Relaxed structures: BiSb3SeTe5

In BiSb3SeTe5, one Bi atom in 4 was replaced by Sn or Pb. All runs used one cell of 40 atoms, in which the atoms and the lattice relaxed.

Sn substituting for Bi in BiSb3SeTe5 (Cm), 1 in 4, relaxed in PBE+D3(BJ):
{"group": "R3m", "cell": {"a": 8.483, "c": 59.25}, "sites": [["Bi", "9b", 0.1668, 0.3336, 0.1344], ["Sb", "3a", 0, 0, 0.201], ["Sb", "3a", 0, 0, 0.2973], ["Sb", "3a", 0, 0, 0.6973], ["Sb", "9b", 0.0004, 0.5002, 0.2974], ["Sb", "9b", 0.0009, 0.5004, 0.2033], ["Sb", "9b", 0.167, 0.3341, 0.0311], ["Se", "3a", 0, 0, 0.606], ["Se", "9b", 0.1667, 0.3334, 0.9393], ["Sn", "3a", 0, 0, 0.8008], ["Te", "3a", 0, 0, 0.1037], ["Te", "3a", 0, 0, 0.3939], ["Te", "3a", 0, 0, 0.5028], ["Te", "3a", 0, 0, 0.8987], ["Te", "3a", 0, 0, 0.997], ["Te", "9b", 0.0001, 0.5001, 0.9969], ["Te", "9b", 0.0002, 0.5001, 0.3933], ["Te", "9b", 0.0023, 0.5011, 0.8983], ["Te", "9b", 0.0033, 0.5017, 0.5025], ["Te", "9b", 0.1692, 0.3384, 0.4374]]}

Pb substituting for Bi in BiSb3SeTe5 (Cm), 1 in 4, relaxed in PBE+D3(BJ):
{"group": "R3m", "cell": {"a": 8.486, "c": 59.384}, "sites": [["Bi", "9b", 0.1676, 0.3352, 0.134], ["Pb", "3a", 0, 0, 0.8011], ["Sb", "3a", 0, 0, 0.2022], ["Sb", "3a", 0, 0, 0.2971], ["Sb", "3a", 0, 0, 0.6972], ["Sb", "9b", 0.0002, 0.5001, 0.2975], ["Sb", "9b", 0.0007, 0.5003, 0.2032], ["Sb", "9b", 0.167, 0.3339, 0.031], ["Se", "3a", 0, 0, 0.6062], ["Se", "9b", 0.1668, 0.3336, 0.9394], ["Te", "3a", 0, 0, 0.1036], ["Te", "3a", 0, 0, 0.3935], ["Te", "3a", 0, 0, 0.5026], ["Te", "3a", 0, 0, 0.8985], ["Te", "3a", 0, 0, 0.997], ["Te", "9b", 0, 0.5, 0.8986], ["Te", "9b", 0.0002, 0.5001, 0.9969], ["Te", "9b", 0.0005, 0.5002, 0.3933], ["Te", "9b", 0.0027, 0.5013, 0.1033], ["Te", "9b", 0.1681, 0.3361, 0.8365]]}
